Relaxed structures: ZrTiTe4

Biaxial strain was applied to a sheet of ZrTiTe4 in its plane. Positive strain is tensile. Only the atoms relaxed in the strained cells.

A sheet of ZrTiTe4, relaxed in PBEsol (GPAW):
6
Lattice="3.7632 0 0 0 6.5266 0 0 0 16.6199" pbc="T T F"
Te 0 2.102 6.499
Te 1.882 5.507 6.555
Ti 0 0 8.31
Zr 1.882 3.263 8.31
Te 1.882 1.02 10.065
Te 0 4.425 10.121

A sheet of ZrTiTe4, -0.75% biaxial strain in its plane, relaxed in PBEsol (GPAW):
6
Lattice="3.7354 0 0 0 6.4777 0 0 0 16.6199" pbc="T T F"
Te 0 2.088 6.484
Te 1.868 5.466 6.541
Ti 0 0 8.31
Zr 1.868 3.239 8.31
Te 1.868 1.011 10.079
Te 0 4.39 10.136

A sheet of ZrTiTe4, +0.75% biaxial strain in its plane, relaxed in PBEsol (GPAW):
6
Lattice="3.7918 0 0 0 6.5756 0 0 0 16.6199" pbc="T T F"
Te 0 2.116 6.513
Te 1.896 5.548 6.569
Ti 0 0 8.31
Zr 1.896 3.288 8.31
Te 1.896 1.027 10.051
Te 0 4.459 10.107

A sheet of ZrTiTe4, +1.5% biaxial strain in its plane, relaxed in PBEsol (GPAW):
6
Lattice="3.8201 0 0 0 6.6246 0 0 0 16.6199" pbc="T T F"
Te 0 2.131 6.527
Te 1.91 5.59 6.583
Ti 0 0 8.31
Zr 1.91 3.312 8.31
Te 1.91 1.035 10.037
Te 0 4.493 10.093
